Relaxed structures: Mn3Co3Pt2

A uniaxial stress strained Mn3Co3Pt2 along [001]. Positive strain is tensile. The atoms and the rest of the lattice relaxed, so that the only stress is the imposed one.

Mn3Co3Pt2 (P-4m2), -0.5% uniaxial strain along [001], spin-polarized, relaxed in PBE (VASP):
{"group": "P-4m2", "cell": {"a": 3.699, "c": 7.59}, "sites": [["Co", "1d", 0, 0, 0.5], ["Co", "2g", 0, 0.5, 0.7407], ["Mn", "1a", 0, 0, 0], ["Mn", "2g", 0, 0.5, 0.2603], ["Pt", "1b", 0.5, 0.5, 0], ["Pt", "1c", 0.5, 0.5, 0.5]]}

Mn3Co3Pt2 (P-4m2), +0.5% uniaxial strain along [001], spin-polarized, relaxed in PBE (VASP):
{"group": "P-4m2", "cell": {"a": 3.687, "c": 7.666}, "sites": [["Co", "1d", 0, 0, 0.5], ["Co", "2g", 0, 0.5, 0.7405], ["Mn", "1a", 0, 0, 0], ["Mn", "2g", 0, 0.5, 0.2601], ["Pt", "1b", 0.5, 0.5, 0], ["Pt", "1c", 0.5, 0.5, 0.5]]}

Mn3Co3Pt2 (P-4m2), +1% uniaxial strain along [001], spin-polarized, relaxed in PBE (VASP):
{"group": "P-4m2", "cell": {"a": 3.681, "c": 7.704}, "sites": [["Co", "1d", 0, 0, 0.5], ["Co", "2g", 0, 0.5, 0.7404], ["Mn", "1a", 0, 0, 0], ["Mn", "2g", 0, 0.5, 0.26], ["Pt", "1b", 0.5, 0.5, 0], ["Pt", "1c", 0.5, 0.5, 0.5]]}

Mn3Co3Pt2 (P-4m2), +1% uniaxial strain along [001], other dimensions held, spin-polarized, relaxed in PBE (VASP):
{"group": "P-4m2", "cell": {"a": 3.693, "c": 7.704}, "sites": [["Co", "1d", 0, 0, 0.5], ["Co", "2g", 0, 0.5, 0.7402], ["Mn", "1a", 0, 0, 0], ["Mn", "2g", 0, 0.5, 0.26], ["Pt", "1b", 0.5, 0.5, 0], ["Pt", "1c", 0.5, 0.5, 0.5]]}
